Relaxed structures: Mn2CoNiP2

Biaxial strain was applied to Mn2CoNiP2 in the (001) plane. Positive strain is tensile. Indices refer to the conventional cell of the ordered crystal (Pmn21). The atoms and the rest of the lattice relaxed, so that the only stress is the imposed one.

Mn2CoNiP2 (Pmn21), spin-polarized, relaxed in LDA (CP2K):
{"group": "Pmn2_1", "cell": {"a": 3.386, "b": 5.734, "c": 6.56}, "sites": [["Co", "2a", 0, 0.8923, 0.5627], ["Mn", "2a", 0, 0.2839, 0.3371], ["Mn", "2a", 0, 0.7786, 0.1646], ["Ni", "2a", 0, 0.3895, 0.9352], ["P", "2a", 0, 0.0072, 0.8725], ["P", "2a", 0, 0.5151, 0.628]]}

Mn2CoNiP2 (Pmn21), +1.5% biaxial strain in the (001) plane, spin-polarized, relaxed in PBEsol (Quantum ESPRESSO):
{"group": "Pmn2_1", "cell": {"a": 3.463, "b": 5.862, "c": 6.548}, "sites": [["Co", "2a", 0, 0.892, 0.5614], ["Mn", "2a", 0, 0.2846, 0.3373], ["Mn", "2a", 0, 0.7781, 0.1646], ["Ni", "2a", 0, 0.3883, 0.9363], ["P", "2a", 0, 0.0077, 0.873], ["P", "2a", 0, 0.5168, 0.6274]]}

Mn2CoNiP2 (Pmn21), +3% biaxial strain in the (001) plane, spin-polarized, relaxed in PBEsol (Quantum ESPRESSO):
{"group": "Pmn2_1", "cell": {"a": 3.514, "b": 5.948, "c": 6.484}, "sites": [["Co", "2a", 0, 0.8916, 0.5608], ["Mn", "2a", 0, 0.2844, 0.3374], ["Mn", "2a", 0, 0.7776, 0.1646], ["Ni", "2a", 0, 0.3876, 0.9369], ["P", "2a", 0, 0.009, 0.8741], ["P", "2a", 0, 0.5187, 0.6262]]}

Mn2CoNiP2 (Pmn21), +4.5% biaxial strain in the (001) plane, spin-polarized, relaxed in PBEsol (Quantum ESPRESSO):
{"group": "Pmn2_1", "cell": {"a": 3.566, "b": 6.035, "c": 6.425}, "sites": [["Co", "2a", 0, 0.8913, 0.5604], ["Mn", "2a", 0, 0.2839, 0.3375], ["Mn", "2a", 0, 0.7769, 0.1647], ["Ni", "2a", 0, 0.3871, 0.9371], ["P", "2a", 0, 0.0104, 0.8755], ["P", "2a", 0, 0.5207, 0.6248]]}

Mn2CoNiP2 (Pmn21), +4.5% biaxial strain in the (001) plane, spin-polarized, relaxed in LDA (CP2K):
{"group": "Pmn2_1", "cell": {"a": 3.538, "b": 5.993, "c": 6.363}, "sites": [["Co", "2a", 0, 0.8912, 0.5603], ["Mn", "2a", 0, 0.2829, 0.3372], ["Mn", "2a", 0, 0.7766, 0.1649], ["Ni", "2a", 0, 0.3877, 0.9372], ["P", "2a", 0, 0.0109, 0.8759], ["P", "2a", 0, 0.5206, 0.6246]]}

Mn2CoNiP2 (Pmn21), +4.5% biaxial strain in the (001) plane, other dimensions held, spin-polarized, relaxed in PBEsol (Quantum ESPRESSO):
{"group": "Pmn2_1", "cell": {"a": 3.566, "b": 6.035, "c": 6.619}, "sites": [["Co", "2a", 0, 0.8914, 0.562], ["Mn", "2a", 0, 0.2846, 0.3376], ["Mn", "2a", 0, 0.7782, 0.1644], ["Ni", "2a", 0, 0.3877, 0.9356], ["P", "2a", 0, 0.01, 0.8745], ["P", "2a", 0, 0.52, 0.6258]]}
